Relaxed structures: Mg2SeTe

Films of Mg2SeTe with (11-20) faces were cut to different thicknesses. Each has the bulk's composition, and bare surfaces. Indices refer to the conventional cell of the ordered crystal (R-3m). On the cubic axes of the simpler crystal in which Se and Te aren't told apart, (11-20) is of the type {110}. The in-plane lattice was held at the bulk's, and all atoms relaxed.

Mg2SeTe (R-3m), relaxed in HSE06 (our DFT code):
{"group": "R-3m", "cell": {"a": 4.031, "c": 19.772}, "sites": [["Mg", "6c", 0, 0, 0.2445], ["Se", "3b", 0, 0, 0.5], ["Te", "3a", 0, 0, 0]]}

Mg2SeTe (R-3m), relaxed in PBEsol+D4 (our DFT code):
{"group": "R-3m", "cell": {"a": 3.989, "c": 19.555}, "sites": [["Mg", "6c", 0, 0, 0.2443], ["Se", "3b", 0, 0, 0.5], ["Te", "3a", 0, 0, 0]]}

Mg2SeTe (R-3m), relaxed in LDA (SIESTA):
{"group": "R-3m", "cell": {"a": 4.007, "c": 19.62}, "sites": [["Mg", "6c", 0, 0, 0.2445], ["Se", "3b", 0, 0, 0.5], ["Te", "3a", 0, 0, 0]]}

The (11-20) surface of Mg2SeTe (R-3m), 6.0 Å film, relaxed in HSE06 (our DFT code):
12
Lattice="6.9896 0.001 0 -2.3262 6.5838 0 0 0 17.0181" pbc="T T F"
Te -1.163 3.292 6.35
Se 3.495 0.001 6.592
Mg 1.351 1.608 6.706
Mg 3.312 4.977 6.706
Te 0 0 8.509
Mg 4.595 1.658 8.509
Se 2.332 3.292 8.509
Mg 0.068 4.926 8.509
Mg 1.351 1.608 10.312
Mg 3.312 4.977 10.312
Se 3.495 0.001 10.426
Te -1.163 3.292 10.668

The (11-20) surface of Mg2SeTe (R-3m), 6.0 Å film, relaxed in PBEsol (GPAW):
12
Lattice="6.9601 0.0002 0 -2.3172 6.5583 0 0 0 17.0181" pbc="T T F"
Te -1.159 3.279 6.349
Se 3.48 0 6.568
Mg 1.34 1.62 6.673
Mg 3.303 4.938 6.673
Te 0 0 8.509
Mg 4.559 1.636 8.509
Se 2.321 3.279 8.509
Mg 0.084 4.923 8.509
Mg 1.34 1.62 10.346
Mg 3.303 4.938 10.346
Se 3.48 0 10.45
Te -1.159 3.279 10.669

The (11-20) surface of Mg2SeTe (R-3m), 6.0 Å film, relaxed in r2SCAN (our DFT code):
12
Lattice="7.0057 0.0008 0 -2.3318 6.5997 0 0 0 17.0181" pbc="T T F"
Te -1.166 3.3 6.341
Se 3.503 0 6.593
Mg 1.358 1.61 6.705
Mg 3.316 4.99 6.705
Te 0 0 8.509
Mg 4.607 1.662 8.509
Se 2.337 3.3 8.509
Mg 0.066 4.938 8.509
Mg 1.358 1.61 10.313
Mg 3.316 4.99 10.313
Se 3.503 0 10.425
Te -1.166 3.3 10.677

The (11-20) surface of Mg2SeTe (R-3m), 6.0 Å film, relaxed in PBEsol+D4 (our DFT code):
12
Lattice="6.9132 0 0 -2.3017 6.5144 0 0 0 17.0181" pbc="T T F"
Te -1.151 3.257 6.347
Se 3.457 0 6.569
Mg 1.327 1.611 6.67
Mg 3.284 4.904 6.67
Te 0 0 8.509
Mg 4.528 1.627 8.509
Se 2.306 3.257 8.509
Mg 0.084 4.888 8.509
Mg 1.327 1.611 10.349
Mg 3.284 4.904 10.349
Se 3.457 0 10.449
Te -1.151 3.257 10.671

The (11-20) surface of Mg2SeTe (R-3m), 6.0 Å film, relaxed in LDA (SIESTA):
12
Lattice="6.9376 -0.0025 0 -2.3123 6.5443 0 0 0 17.0181" pbc="T T F"
Te -1.156 3.272 6.367
Se 3.469 -0.001 6.583
Mg 1.329 1.619 6.653
Mg 3.296 4.923 6.653
Te 0 0 8.509
Mg 4.547 1.633 8.509
Se 2.313 3.271 8.509
Mg 0.078 4.908 8.509
Se 3.469 -0.001 10.436
Mg 1.329 1.619 10.365
Mg 3.296 4.923 10.365
Te -1.156 3.272 10.652

The (11-20) surface of Mg2SeTe (R-3m), 8.0 Å film, relaxed in HSE06 (our DFT code):
16
Lattice="6.9896 0.001 0 -2.3262 6.5838 0 0 0 19.0272" pbc="T T F"
Te -1.163 3.292 6.057
Se 3.495 0.001 6.472
Mg 1.29 1.622 6.849
Mg 3.374 4.963 6.849
Mg 4.6 1.728 8.038
Mg 0.063 4.857 8.038
Se 2.332 3.292 8.452
Te 0 0 8.644
Te -1.163 3.292 10.383
Se 3.495 0.001 10.575
Mg 1.226 1.565 10.989
Mg 3.437 5.02 10.989
Mg 4.537 1.671 12.178
Mg 0.127 4.914 12.178
Se 2.332 3.292 12.555
Te 0 0 12.97

The (11-20) surface of Mg2SeTe (R-3m), 8.0 Å film, relaxed in PBEsol (GPAW):
16
Lattice="6.9601 0.0002 0 -2.3172 6.5583 0 0 0 19.0272" pbc="T T F"
Te -1.159 3.279 6.113
Se 3.48 0 6.481
Mg 1.277 1.629 6.858
Mg 3.366 4.929 6.858
Mg 4.571 1.695 8.097
Mg 0.072 4.863 8.097
Se 2.321 3.279 8.515
Te 0 0 8.66
Te -1.159 3.279 10.367
Se 3.48 0 10.513
Mg 1.231 1.584 10.93
Mg 3.412 4.974 10.93
Mg 4.524 1.65 12.169
Mg 0.118 4.909 12.169
Se 2.321 3.279 12.546
Te 0 0 12.914

The (11-20) surface of Mg2SeTe (R-3m), 8.0 Å film, relaxed in r2SCAN (our DFT code):
16
Lattice="7.0057 0.0008 0 -2.3318 6.5997 0 0 0 19.0272" pbc="T T F"
Te -1.166 3.3 6.053
Se 3.503 0 6.485
Mg 1.3 1.621 6.838
Mg 3.374 4.979 6.838
Mg 4.612 1.738 8.042
Mg 0.062 4.862 8.042
Se 2.337 3.3 8.438
Te 0 0 8.634
Te -1.166 3.3 10.393
Se 3.503 0 10.59
Mg 1.228 1.562 10.985
Mg 3.446 5.038 10.985
Mg 4.54 1.679 12.189
Mg 0.134 4.921 12.189
Se 2.337 3.3 12.542
Te 0 0 12.974

The (11-20) surface of Mg2SeTe (R-3m), 8.0 Å film, relaxed in PBEsol+D4 (our DFT code):
16
Lattice="6.9132 0 0 -2.3017 6.5144 0 0 0 19.0272" pbc="T T F"
Te -1.151 3.257 6.134
Se 3.457 0 6.489
Mg 1.267 1.622 6.864
Mg 3.345 4.892 6.864
Mg 4.536 1.676 8.123
Mg 0.075 4.838 8.123
Se 2.306 3.257 8.539
Te 0 0 8.666
Te -1.151 3.257 10.361
Se 3.457 0 10.488
Mg 1.226 1.581 10.904
Mg 3.385 4.933 10.904
Mg 4.495 1.635 12.164
Mg 0.116 4.879 12.164
Se 2.306 3.257 12.539
Te 0 0 12.894

The (11-20) surface of Mg2SeTe (R-3m), 8.0 Å film, relaxed in LDA (SIESTA):
16
Lattice="6.9376 -0.0025 0 -2.3123 6.5443 0 0 0 19.0272" pbc="T T F"
Te -1.156 3.272 6.155
Se 3.469 -0.001 6.501
Mg 1.273 1.628 6.849
Mg 3.352 4.914 6.849
Mg 4.555 1.682 8.126
Mg 0.071 4.86 8.126
Se 2.313 3.271 8.53
Te 0 0 8.654
Te -1.156 3.272 10.374
Se 3.469 -0.001 10.497
Mg 1.227 1.588 10.901
Mg 3.399 4.954 10.901
Mg 4.508 1.641 12.178
Mg 0.117 4.9 12.178
Se 2.313 3.271 12.527
Te 0 0 12.873

The (11-20) surface of Mg2SeTe (R-3m), 10.0 Å film, relaxed in HSE06 (our DFT code):
20
Lattice="6.9896 0.001 0 -2.3262 6.5838 0 0 0 21.0363" pbc="T T F"
Te -1.163 3.292 6.259
Se 3.495 0.001 6.566
Mg 1.299 1.62 6.774
Mg 3.364 4.965 6.774
Mg 4.598 1.652 8.319
Mg 0.065 4.933 8.319
Te 0 0 8.546
Se 2.332 3.292 8.5
Se 3.495 0.001 10.518
Mg 1.361 1.67 10.518
Te -1.163 3.292 10.518
Mg 3.302 4.915 10.518
Te 0 0 12.49
Se 2.332 3.292 12.537
Mg 4.598 1.652 12.717
Mg 0.065 4.933 12.717
Mg 1.299 1.62 14.263
Mg 3.364 4.965 14.263
Se 3.495 0.001 14.47
Te -1.163 3.292 14.777

The (11-20) surface of Mg2SeTe (R-3m), 10.0 Å film, relaxed in PBEsol (GPAW):
20
Lattice="6.9601 0.0002 0 -2.3172 6.5583 0 0 0 21.0363" pbc="T T F"
Te -1.159 3.279 6.285
Se 3.48 0 6.572
Mg 1.288 1.615 6.764
Mg 3.355 4.944 6.764
Mg 4.571 1.639 8.342
Mg 0.072 4.919 8.342
Se 2.321 3.279 8.508
Te 0 0 8.561
Se 3.48 0 10.518
Mg 1.35 1.674 10.518
Te -1.159 3.279 10.518
Mg 3.293 4.885 10.518
Te 0 0 12.475
Se 2.321 3.279 12.528
Mg 4.571 1.639 12.694
Mg 0.072 4.919 12.694
Mg 1.288 1.615 14.272
Mg 3.355 4.944 14.272
Se 3.48 0 14.464
Te -1.159 3.279 14.751

The (11-20) surface of Mg2SeTe (R-3m), 10.0 Å film, relaxed in r2SCAN (our DFT code):
20
Lattice="7.0057 0.0008 0 -2.3318 6.5997 0 0 0 21.0363" pbc="T T F"
Te -1.166 3.3 6.247
Se 3.503 0 6.566
Mg 1.308 1.624 6.766
Mg 3.366 4.976 6.766
Mg 4.61 1.657 8.315
Mg 0.064 4.944 8.315
Te 0 0 8.536
Se 2.337 3.3 8.497
Se 3.503 0 10.518
Mg 1.362 1.669 10.518
Te -1.166 3.3 10.518
Mg 3.312 4.931 10.518
Te 0 0 12.501
Se 2.337 3.3 12.539
Mg 4.61 1.657 12.721
Mg 0.064 4.944 12.721
Mg 1.308 1.624 14.27
Mg 3.366 4.976 14.27
Se 3.503 0 14.47
Te -1.166 3.3 14.79

The (11-20) surface of Mg2SeTe (R-3m), 10.0 Å film, relaxed in PBEsol+D4 (our DFT code):
20
Lattice="6.9132 0 0 -2.3017 6.5144 0 0 0 21.0363" pbc="T T F"
Te -1.151 3.257 6.301
Se 3.457 0 6.585
Mg 1.277 1.603 6.772
Mg 3.335 4.911 6.772
Mg 4.538 1.628 8.362
Mg 0.074 4.887 8.362
Se 2.306 3.257 8.522
Te 0 0 8.576
Se 3.457 0 10.518
Mg 1.34 1.666 10.518
Te -1.151 3.257 10.518
Mg 3.271 4.848 10.518
Te 0 0 12.46
Se 2.306 3.257 12.514
Mg 4.538 1.628 12.675
Mg 0.074 4.887 12.675
Mg 1.277 1.603 14.265
Mg 3.335 4.911 14.265
Se 3.457 0 14.451
Te -1.151 3.257 14.736

The (11-20) surface of Mg2SeTe (R-3m), 10.0 Å film, relaxed in LDA (SIESTA):
20
Lattice="6.9376 -0.0025 0 -2.3123 6.5443 0 0 0 21.0363" pbc="T T F"
Te -1.156 3.272 6.322
Se 3.469 -0.001 6.595
Mg 1.284 1.611 6.749
Mg 3.341 4.931 6.749
Mg 4.556 1.634 8.362
Mg 0.069 4.908 8.362
Se 2.313 3.271 8.515
Te 0 0 8.559
Se 3.469 -0.001 10.518
Mg 1.335 1.67 10.518
Te -1.156 3.272 10.518
Mg 3.29 4.872 10.518
Te 0 0 12.477
Se 2.313 3.271 12.521
Mg 4.556 1.634 12.674
Mg 0.069 4.908 12.674
Mg 1.284 1.611 14.287
Mg 3.341 4.931 14.287
Se 3.469 -0.001 14.441
Te -1.156 3.272 14.715

The (11-20) surface of Mg2SeTe (R-3m), 12.1 Å film, relaxed in HSE06 (our DFT code):
24
Lattice="6.9896 0.001 0 -2.3262 6.5838 0 0 0 23.0453" pbc="T T F"
Te -1.163 3.292 6.068
Se 3.495 0.001 6.515
Mg 1.292 1.622 6.804
Mg 3.371 4.963 6.804
Mg 4.631 1.723 8.111
Mg 0.033 4.862 8.111
Se 2.332 3.292 8.466
Te 0 0 8.586
Te -1.163 3.292 10.367
Se 3.495 0.001 10.543
Mg 1.306 1.67 10.717
Mg 3.358 4.915 10.717
Mg 4.521 1.623 12.329
Mg 0.143 4.962 12.329
Se 2.332 3.292 12.503
Te 0 0 12.678
Te -1.163 3.292 14.459
Se 3.495 0.001 14.579
Mg 1.196 1.57 14.934
Mg 3.468 5.015 14.934
Mg 4.534 1.671 16.241
Mg 0.129 4.914 16.241
Se 2.332 3.292 16.53
Te 0 0 16.977

The (11-20) surface of Mg2SeTe (R-3m), 12.1 Å film, relaxed in PBEsol (GPAW):
24
Lattice="6.9601 0.0002 0 -2.3172 6.5583 0 0 0 23.0453" pbc="T T F"
Te -1.159 3.279 6.136
Se 3.48 0 6.535
Mg 1.277 1.621 6.817
Mg 3.366 4.938 6.817
Mg 4.598 1.693 8.178
Mg 0.044 4.865 8.178
Se 2.321 3.279 8.518
Te 0 0 8.618
Te -1.159 3.279 10.393
Se 3.48 0 10.506
Mg 1.302 1.68 10.704
Mg 3.341 4.879 10.704
Mg 4.499 1.599 12.341
Mg 0.144 4.959 12.341
Se 2.321 3.279 12.54
Te 0 0 12.652
Te -1.159 3.279 14.428
Se 3.48 0 14.527
Mg 1.203 1.586 14.867
Mg 3.44 4.972 14.867
Mg 4.525 1.658 16.228
Mg 0.118 4.9 16.228
Se 2.321 3.279 16.51
Te 0 0 16.91

The (11-20) surface of Mg2SeTe (R-3m), 12.1 Å film, relaxed in r2SCAN (our DFT code):
24
Lattice="7.0057 0.0008 0 -2.3318 6.5997 0 0 0 23.0453" pbc="T T F"
Te -1.166 3.3 6.062
Se 3.503 0 6.52
Mg 1.304 1.623 6.791
Mg 3.37 4.977 6.791
Mg 4.644 1.729 8.112
Mg 0.03 4.871 8.112
Se 2.337 3.3 8.455
Te 0 0 8.568
Te -1.166 3.3 10.371
Se 3.503 0 10.552
Mg 1.31 1.671 10.706
Mg 3.364 4.93 10.706
Mg 4.53 1.63 12.34
Mg 0.144 4.971 12.34
Se 2.337 3.3 12.493
Te 0 0 12.674
Te -1.166 3.3 14.477
Se 3.503 0 14.591
Mg 1.196 1.572 14.933
Mg 3.478 5.029 14.933
Mg 4.536 1.677 16.254
Mg 0.138 4.923 16.254
Se 2.337 3.3 16.525
Te 0 0 16.984

The (11-20) surface of Mg2SeTe (R-3m), 12.1 Å film, relaxed in PBEsol+D4 (our DFT code):
24
Lattice="6.9132 0 0 -2.3017 6.5144 0 0 0 23.0453" pbc="T T F"
Te -1.151 3.257 6.174
Se 3.457 0 6.558
Mg 1.266 1.61 6.837
Mg 3.346 4.904 6.837
Mg 4.562 1.674 8.22
Mg 0.049 4.84 8.22
Te 0 0 8.643
Se 2.306 3.257 8.552
Te -1.151 3.257 10.41
Se 3.457 0 10.498
Mg 1.295 1.674 10.702
Mg 3.316 4.841 10.702
Mg 4.467 1.583 12.343
Mg 0.144 4.931 12.343
Se 2.306 3.257 12.548
Te 0 0 12.635
Te -1.151 3.257 14.402
Se 3.457 0 14.494
Mg 1.2 1.583 14.825
Mg 3.411 4.931 14.825
Mg 4.497 1.647 16.208
Mg 0.115 4.868 16.208
Se 2.306 3.257 16.487
Te 0 0 16.871

The (11-20) surface of Mg2SeTe (R-3m), 12.1 Å film, relaxed in LDA (SIESTA):
24
Lattice="6.9376 -0.0025 0 -2.3123 6.5443 0 0 0 23.0453" pbc="T T F"
Te -1.156 3.272 6.184
Se 3.469 -0.001 6.561
Mg 1.272 1.617 6.813
Mg 3.353 4.925 6.813
Mg 4.581 1.682 8.21
Mg 0.044 4.86 8.21
Se 2.313 3.271 8.534
Te 0 0 8.624
Te -1.156 3.272 10.407
Se 3.469 -0.001 10.501
Mg 1.294 1.678 10.703
Mg 3.331 4.864 10.703
Mg 4.487 1.591 12.342
Mg 0.138 4.95 12.342
Se 2.313 3.271 12.544
Te 0 0 12.638
Te -1.156 3.272 14.422
Se 3.469 -0.001 14.511
Mg 1.2 1.588 14.835
Mg 3.425 4.954 14.835
Mg 4.509 1.653 16.233
Mg 0.116 4.889 16.233
Se 2.313 3.271 16.484
Te 0 0 16.861
